Relaxed structures: Hf3Zn2In

In Hf3Zn2In, every Hf atom was replaced by Ti, Zr or Nb. Each began in the structure of Hf3Zn2In, and the atoms and the lattice relaxed within its symmetry.

Hf3Zn2In (P4/mmm), relaxed in r2SCAN+SOC (our DFT code):
{"group": "P4/mmm", "cell": {"a": 3.043, "c": 12.219}, "sites": [["Hf", "1a", 0, 0, 0], ["Hf", "2g", 0, 0, 0.3097], ["In", "1d", 0.5, 0.5, 0.5], ["Zn", "2h", 0.5, 0.5, 0.1568]]}

Ti3Zn2In (P4/mmm), relaxed in r2SCAN-L (VASP):
{"group": "P4/mmm", "cell": {"a": 2.885, "c": 11.916}, "sites": [["In", "1d", 0.5, 0.5, 0.5], ["Ti", "1a", 0, 0, 0], ["Ti", "2g", 0, 0, 0.311], ["Zn", "2h", 0.5, 0.5, 0.157]]}

Zr3Zn2In (P4/mmm), relaxed in PBEsol (our DFT code):
{"group": "P4/mmm", "cell": {"a": 3.041, "c": 12.264}, "sites": [["In", "1d", 0.5, 0.5, 0.5], ["Zn", "2h", 0.5, 0.5, 0.1577], ["Zr", "1a", 0, 0, 0], ["Zr", "2g", 0, 0, 0.3108]]}

Zr3Zn2In (P4/mmm), relaxed in r2SCAN-L (VASP):
{"group": "P4/mmm", "cell": {"a": 3.087, "c": 12.363}, "sites": [["In", "1d", 0.5, 0.5, 0.5], ["Zn", "2h", 0.5, 0.5, 0.1571], ["Zr", "1a", 0, 0, 0], ["Zr", "2g", 0, 0, 0.3102]]}

Zr3Zn2In (P4/mmm), relaxed in r2SCAN+SOC (our DFT code):
{"group": "P4/mmm", "cell": {"a": 3.079, "c": 12.34}, "sites": [["In", "1d", 0.5, 0.5, 0.5], ["Zn", "2h", 0.5, 0.5, 0.1574], ["Zr", "1a", 0, 0, 0], ["Zr", "2g", 0, 0, 0.3104]]}

Zr3Zn2In (P4/mmm), relaxed in HSE06 (our DFT code):
{"group": "P4/mmm", "cell": {"a": 3.09, "c": 12.32}, "sites": [["In", "1d", 0.5, 0.5, 0.5], ["Zn", "2h", 0.5, 0.5, 0.1579], ["Zr", "1a", 0, 0, 0], ["Zr", "2g", 0, 0, 0.3116]]}

Nb3Zn2In (P4/mmm), relaxed in PBEsol (our DFT code):
{"group": "P4/mmm", "cell": {"a": 2.863, "c": 12.176}, "sites": [["In", "1d", 0.5, 0.5, 0.5], ["Nb", "1a", 0, 0, 0], ["Nb", "2g", 0, 0, 0.3145], ["Zn", "2h", 0.5, 0.5, 0.1572]]}

Nb3Zn2In (P4/mmm), relaxed in r2SCAN-L (VASP):
{"group": "P4/mmm", "cell": {"a": 2.895, "c": 12.288}, "sites": [["In", "1d", 0.5, 0.5, 0.5], ["Nb", "1a", 0, 0, 0], ["Nb", "2g", 0, 0, 0.3142], ["Zn", "2h", 0.5, 0.5, 0.1571]]}

Nb3Zn2In (P4/mmm), relaxed in r2SCAN+SOC (our DFT code):
{"group": "P4/mmm", "cell": {"a": 2.892, "c": 12.219}, "sites": [["In", "1d", 0.5, 0.5, 0.5], ["Nb", "1a", 0, 0, 0], ["Nb", "2g", 0, 0, 0.3136], ["Zn", "2h", 0.5, 0.5, 0.157]]}

Nb3Zn2In (P4/mmm), relaxed in HSE06 (our DFT code):
{"group": "P4/mmm", "cell": {"a": 2.875, "c": 12.38}, "sites": [["In", "1d", 0.5, 0.5, 0.5], ["Nb", "1a", 0, 0, 0], ["Nb", "2g", 0, 0, 0.3161], ["Zn", "2h", 0.5, 0.5, 0.1576]]}

Nb3Zn2In (P4/mmm), held on the lattice of Hf3Zn2In, relaxed in r2SCAN (our DFT code):
{"group": "P4/mmm", "cell": {"a": 3.039, "c": 12.286}, "sites": [["In", "1d", 0.5, 0.5, 0.5], ["Nb", "1a", 0, 0, 0], ["Nb", "2g", 0, 0, 0.3112], ["Zn", "2h", 0.5, 0.5, 0.1562]]}

Nb3Zn2In (P4/mmm), held on the lattice of Hf3Zn2In, relaxed in PBEsol (our DFT code):
{"group": "P4/mmm", "cell": {"a": 3.008, "c": 12.24}, "sites": [["In", "1d", 0.5, 0.5, 0.5], ["Nb", "1a", 0, 0, 0], ["Nb", "2g", 0, 0, 0.3117], ["Zn", "2h", 0.5, 0.5, 0.1564]]}

Nb3Zn2In (P4/mmm), held on the lattice of Hf3Zn2In, relaxed in r2SCAN-L (VASP):
{"group": "P4/mmm", "cell": {"a": 3.048, "c": 12.277}, "sites": [["In", "1d", 0.5, 0.5, 0.5], ["Nb", "1a", 0, 0, 0], ["Nb", "2g", 0, 0, 0.3114], ["Zn", "2h", 0.5, 0.5, 0.1563]]}

Nb3Zn2In (P4/mmm), held on the lattice of Hf3Zn2In, relaxed in r2SCAN+SOC (our DFT code):
{"group": "P4/mmm", "cell": {"a": 3.043, "c": 12.22}, "sites": [["In", "1d", 0.5, 0.5, 0.5], ["Nb", "1a", 0, 0, 0], ["Nb", "2g", 0, 0, 0.3111], ["Zn", "2h", 0.5, 0.5, 0.1562]]}

Nb3Zn2In (P4/mmm), held on the lattice of Hf3Zn2In, relaxed in HSE06 (our DFT code):
{"group": "P4/mmm", "cell": {"a": 3.065, "c": 12.289}, "sites": [["In", "1d", 0.5, 0.5, 0.5], ["Nb", "1a", 0, 0, 0], ["Nb", "2g", 0, 0, 0.3118], ["Zn", "2h", 0.5, 0.5, 0.1565]]}
